Cubic KEuHfCrO6 from first principles

This crystal was derived from NaEuHfWO6 (F-43m) by replacing Na by K, then replacing W by Cr.

Method
Structure relaxed by PBEsol in our DFT code. Also run on that structure: PBE+U (VASP; U = 6 eV on Eu f). Relaxed separately: the machine-learned potential PET-OMat-S.

Computing times, on virtual CPUs of a shared Intel Xeon (Granite Rapids) server
Method | k-points | One run
PBEsol (our DFT code) | 7×7×7 | 2.1 min on 1 CPU
HSE06 (our DFT code) | 4×4×4 | 2.8 min on 4 CPUs
PET-OMat-S | n/a | under 1 s on 1 CPU
One run is the wall time to compute the 10-atom cell from scratch, at fixed geometry with those k-points, plus any analysis of its bands, orbitals and charges, which differs between methods.

A machine-learned potential finds that this structure, once disturbed, distorts and gains at least 23 meV per atom. The density of states is a broadened average over interpolated bands, and can be 20% or more from the value at the Fermi level itself. The orbitals' densities at the program's own Fermi level add up to more than the PBEsol density of states. Two such values in three are over 10% too low, and some by half. PBEsol: Without U the 4f levels lie too near the Fermi level. PBE+U: An open 4f shell can settle in one of several states. Bulk KEuHfCrO6 was computed with parallel spins. At its relaxed geometry under PBEsol, the lower of two antiparallel starts ends about 50 meV per magnetic atom higher, and no other order was tried.

Structure
The crystal is cubic (F-43m). Its primitive cell in POSCAR format:
KEuHfCrO6
1.0
0 3.9114 3.9114
3.9114 0 3.9114
3.9114 3.9114 0
O K Eu Hf Cr
6 1 1 1 1
Direct
0.7385 0.2615 0.2615
0.2615 0.7385 0.7385
0.2615 0.7385 0.2615
0.7385 0.2615 0.7385
0.2615 0.2615 0.7385
0.7385 0.7385 0.2615
0.25 0.25 0.25
0.75 0.75 0.75
0 0 0
0.5 0.5 0.5

Stability
At 0 K, PET-OMat-S finds it unstable, with imaginary vibration at the zone centre (down to 146i cm⁻¹).

Properties
Property | PBEsol | PBE+U | PET-OMat-S
Formation energy (eV/atom) | −2.646 | n/a | n/a
Spin moment per atom (μB) | 0.80 | 0.80 | n/a
Volume per atom (Å³) | 11.97 | n/a | 12.64
Density of states at E_F (states/eV per atom) | 0.69 | 0.48 | n/a

It has no band gap in PBEsol, and the states at the Fermi level are mainly Eu f and Cr d.